Orthorhombic Cr2Fe2V2Si5 from first principles

The starting structure is that of Cr4Nb2Si5 (Ibam), with the Cr on one of its sites replaced by Fe, and Nb replaced by V.

Method
VASP relaxed the atoms and the lattice in PBE, with PBE PAW potentials (Si, V_pv, Cr_pv, Fe_pv), a 520 eV cutoff, Gaussian smearing of 0.1 eV and 6×6×6 k-points along the computed cell's own vectors. The spins are collinear and spin–orbit coupling is left out, so no moment has an orbital part. An atom's moment is the part within a sphere round it, so the atoms' moments needn't add up to the cell's. In a test, such moments on V to Ni lay typically 0.2 to 0.4 μB from measured ordered moments. In a test, a search of spin orders like the one below ended with antiparallel spins for three in four known antiferromagnets, and with parallel ones for seven in eight ferromagnets.

Computing times, on virtual CPUs of a shared server
Method | k-points | Work | Runs | Total CPU time
PBE (VASP) | 6×6×6 | 1 cell of 22 atoms, relaxed | 4 | 7.5 h
A total includes any relaxation, mostly from another method's geometry, and further runs for band edges, spin states, other properties or references, whose cells and meshes can differ.

The PBE formation energy is against the pure elements, each relaxed by the same method, and has no fitted corrections. In a test on known compounds, such values lay typically 0.05 eV per atom from measured enthalpies, and over 0.18 in one case of ten. It doesn't show whether the crystal is stable against other compounds.

Structure
The crystal is orthorhombic (Ibam). Its 22-atom cell in JSON:
{"lattice_angstrom": [[0.0, 0.0, 4.7324], [7.3486, 0.0, 0.0], [-3.6743, 7.5926, 2.3662]], "species": ["Si", "Si", "Si", "Si", "Si", "Si", "Si", "Si", "Si", "Si", "V", "V", "V", "V", "Cr", "Cr", "Cr", "Cr", "Fe", "Fe", "Fe", "Fe"], "fractional": [[0.75, 0.0, 0.0], [0.25, 0.0, 0.0], [0.932, 0.4851, 0.136], [0.068, 0.5149, 0.864], [0.714, 0.5786, 0.5721], [0.286, 0.4214, 0.4279], [0.786, 0.0065, 0.4279], [0.214, 0.9935, 0.5721], [0.432, 0.651, 0.136], [0.568, 0.349, 0.864], [0.8596, 0.2527, 0.2809], [0.1404, 0.7473, 0.7191], [0.6404, 0.9718, 0.7191], [0.3596, 0.0282, 0.2809], [0.5624, 0.6833, 0.8753], [0.4376, 0.3167, 0.1247], [0.9376, 0.808, 0.1247], [0.0624, 0.192, 0.8753], [0.0546, 0.6954, 0.3908], [0.4454, 0.3046, 0.6092], [0.9454, 0.3046, 0.6092], [0.5546, 0.6954, 0.3908]]}

Spin moments in μB, in the same order of atoms:
PBE: −0.01 −0.01 −0.02 −0.02 −0.03 −0.03 −0.03 −0.03 −0.02 −0.02 0.26 0.26 0.26 0.26 0.11 0.11 0.11 0.11 1.15 1.15 1.15 1.15

Results
Property | Method and value
Net spin moment of the 22-atom cell | PBE gives 5.85 μB
Formation energy | PBE gives −0.440 eV/atom
Volume | PBE gives 12.00 Å³ per atom

In PBE the state given has parallel spins, and no gap or one of under 0.1 eV. Its spins started with sizes of 2.5 μB on V, 3 μB on Cr and 3 μB on Fe. The crystal was first relaxed from a start with parallel spins, and two other patterns of signs were then tried at that geometry. The first state is the one given. The nearest other had antiparallel spins that cancel, and lay 17 meV per atom of Fe above it. An order that wasn't tried may lie lower. The relaxation kept the symmetry of the atoms and their starting spins. Any distortions of under 0.02 Å were then averaged out.